Relaxed structures: MgSn3O4

Sheets with different numbers of (001) layers were taken from layered MgSn3O4, stacked as in the bulk. Indices refer to the conventional cell of the ordered crystal (Pmm2). Each sheet stands free in vacuum, and its atoms and in-plane lattice relaxed.

A sheet of MgSn3O4 (Pmm2), 1 layer, relaxed in r2SCAN+D3(BJ) (VASP):
8
Lattice="3.8866 0 0 0 7.4571 0 0 0 15.3035" pbc="T T F"
Sn 0 0 6.438
Mg 0 3.729 7.302
O 1.943 0 7.512
O 0 1.793 7.687
O 1.943 3.729 7.716
O 0 5.664 7.687
Sn 1.943 1.775 8.804
Sn 1.943 5.682 8.804

A sheet of MgSn3O4 (Pmm2), 1 layer, relaxed in rev-vdW-DF2 (VASP):
8
Lattice="3.9025 0 0 0 7.5917 0 0 0 15.3035" pbc="T T F"
Sn 0 0 6.418
Mg 0 3.796 7.314
O 1.951 0 7.512
O 0 1.835 7.667
O 0 5.757 7.667
O 1.951 3.796 7.753
Sn 1.951 1.799 8.81
Sn 1.951 5.793 8.81

A sheet of MgSn3O4 (Pmm2), 2 layers, relaxed in r2SCAN+D3(BJ) (VASP):
16
Lattice="3.8459 0 0 0 7.526 0 0 0 20.1347" pbc="T T F"
Sn 0 0 6.495
Mg 0 3.763 7.184
O 1.923 0 7.628
O 1.923 3.763 7.557
O 0 1.835 7.665
O 0 5.691 7.665
Sn 1.923 1.86 8.784
Sn 1.923 5.666 8.784
Sn 0 0 11.319
Mg 0 3.763 12.106
O 1.923 0 12.381
O 0 1.82 12.514
O 0 5.706 12.514
O 1.923 3.763 12.63
Sn 1.923 1.805 13.661
Sn 1.923 5.721 13.661

A sheet of MgSn3O4 (Pmm2), 2 layers, relaxed in rev-vdW-DF2 (VASP):
16
Lattice="3.8728 0 0 0 7.6575 0 0 0 20.1347" pbc="T T F"
Sn 0 0 6.451
Mg 0 3.829 7.183
O 1.936 0 7.597
O 0 1.873 7.625
O 1.936 3.829 7.586
O 0 5.785 7.625
Sn 1.936 1.877 8.771
Sn 1.936 5.781 8.771
Sn 0 0 11.327
Mg 0 3.829 12.131
O 1.936 0 12.419
O 0 1.863 12.522
O 0 5.794 12.522
O 1.936 3.829 12.649
Sn 1.936 1.837 13.686
Sn 1.936 5.82 13.686
